Relaxed structures: NaNCO

Films of NaNCO with (11-20) faces were cut to different thicknesses. Each has the bulk's composition, and bare surfaces. The in-plane lattice was held at the bulk's, and all atoms relaxed.

The (11-20) surface of NaNCO (R3m), 3.5 Å film, relaxed in r2SCAN (VASP):
8
Lattice="5.4276 -0.045 0 -2.2875 5.726 0 0 0 14.7283" pbc="T T F"
N -0.207 3.549 6.401
O 3.277 2.09 6.513
C 4.264 2.806 6.451
Na 0.376 5.701 6.893
Na 1.52 2.838 7.836
O 2.134 4.953 8.215
N 0.937 0.686 8.328
C 3.12 5.669 8.278

The (11-20) surface of NaNCO (R3m), 3.5 Å film, relaxed in LDA (VASP):
8
Lattice="5.3793 0 0 -2.221 5.5597 0 0 0 14.7283" pbc="T T F"
N -0.167 3.455 6.433
O 3.255 2.064 6.536
C 4.249 2.768 6.479
Na 0.419 5.557 6.89
Na 1.53 2.777 7.838
O 2.145 4.844 8.192
C 3.138 5.548 8.25
N 0.944 0.675 8.295

The (11-20) surface of NaNCO (R3m), 5.2 Å film, relaxed in r2SCAN (VASP):
12
Lattice="5.4276 -0.045 0 -2.2875 5.726 0 0 0 16.4565" pbc="T T F"
N -0.117 3.466 6.411
C -1.123 2.84 6.495
Na 2.631 -0.02 6.582
O 3.272 2.147 6.589
C 5.354 -0.036 8.228
N 0.996 0.519 8.228
Na 1.498 2.842 8.228
O 1.966 5.161 8.228
Na 2.631 -0.02 9.875
O 3.272 2.147 9.867
C -1.123 2.84 9.961
N -0.117 3.466 10.046

The (11-20) surface of NaNCO (R3m), 5.2 Å film, relaxed in LDA (VASP):
12
Lattice="5.3793 0 0 -2.221 5.5597 0 0 0 16.4565" pbc="T T F"
N -0.073 3.37 6.472
Na 2.597 0.009 6.618
C -1.083 2.753 6.558
O 3.259 2.116 6.653
C 5.293 0.011 8.228
N 0.984 0.518 8.228
Na 1.523 2.784 8.228
O 1.974 5.043 8.228
Na 2.597 0.009 9.839
O 3.259 2.116 9.803
C -1.083 2.753 9.898
N -0.073 3.37 9.984

The (11-20) surface of NaNCO (R3m), 6.9 Å film, relaxed in r2SCAN (VASP):
16
Lattice="5.4276 -0.045 0 -2.2875 5.726 0 0 0 18.1848" pbc="T T F"
N -0.112 3.474 6.32
C -1.113 2.851 6.449
O 3.286 2.159 6.591
Na 0.379 5.703 6.632
Na 1.482 2.832 8.071
N 1.02 0.485 8.247
O 1.971 5.162 8.276
C 3.082 5.672 8.262
O 3.114 2.299 9.909
C 4.225 2.809 9.923
N -0.124 3.348 9.938
Na 0.338 5.695 10.114
Na 1.523 2.84 11.553
O 2.142 5.022 11.594
C -2.257 5.714 11.736
N 1.032 0.611 11.865

The (11-20) surface of NaNCO (R3m), 6.9 Å film, relaxed in LDA (VASP):
16
Lattice="5.3793 0 0 -2.221 5.5597 0 0 0 18.1848" pbc="T T F"
N -0.059 3.38 6.403
C -1.063 2.763 6.545
Na 2.626 0.007 6.691
O 3.287 2.125 6.7
Na 1.497 2.773 8.116
N 1.006 0.483 8.273
O 1.976 5.045 8.301
C 3.085 5.552 8.289
O 3.086 2.265 9.884
C 4.196 2.772 9.896
N -0.104 3.263 9.912
Na 0.386 5.553 10.069
Na 1.516 2.787 11.494
O 2.176 4.905 11.485
C -2.173 5.543 11.64
N 1.051 0.6 11.782

The (11-20) surface of NaNCO (R3m), 8.6 Å film, relaxed in r2SCAN (VASP):
20
Lattice="5.4276 -0.045 0 -2.2875 5.726 0 0 0 19.9131" pbc="T T F"
N -0.069 3.464 6.299
C -1.069 2.845 6.458
Na 2.679 -0.021 6.553
O 3.332 2.157 6.628
N 1.015 0.476 8.147
Na 1.482 2.833 8.119
C 3.073 5.676 8.202
O 1.958 5.179 8.255
O 3.081 2.34 9.957
C 4.212 2.808 9.957
N -0.118 3.308 9.957
Na 0.295 5.7 9.957
O 1.958 5.179 11.659
C 3.073 5.676 11.711
N 1.015 0.476 11.766
Na 1.482 2.833 11.794
O 3.332 2.157 13.285
Na 2.679 -0.021 13.36
C -1.069 2.845 13.455
N -0.069 3.464 13.614

The (11-20) surface of NaNCO (R3m), 8.6 Å film, relaxed in LDA (VASP):
20
Lattice="5.3793 0 0 -2.221 5.5597 0 0 0 19.9131" pbc="T T F"
N -0.011 3.386 6.413
Na 2.655 0.024 6.647
C -1.012 2.772 6.586
O 3.342 2.135 6.772
N 0.996 0.474 8.185
Na 1.508 2.77 8.18
O 1.961 5.057 8.324
C 3.073 5.555 8.256
O 3.05 2.28 9.957
C 4.18 2.744 9.957
N -0.102 3.197 9.957
Na 0.313 5.532 9.957
O 1.961 5.057 11.589
N 0.996 0.474 11.728
Na 1.508 2.77 11.733
C 3.073 5.555 11.657
O 3.342 2.135 13.141
Na 2.655 0.024 13.266
C -1.012 2.772 13.327
N -0.011 3.386 13.5
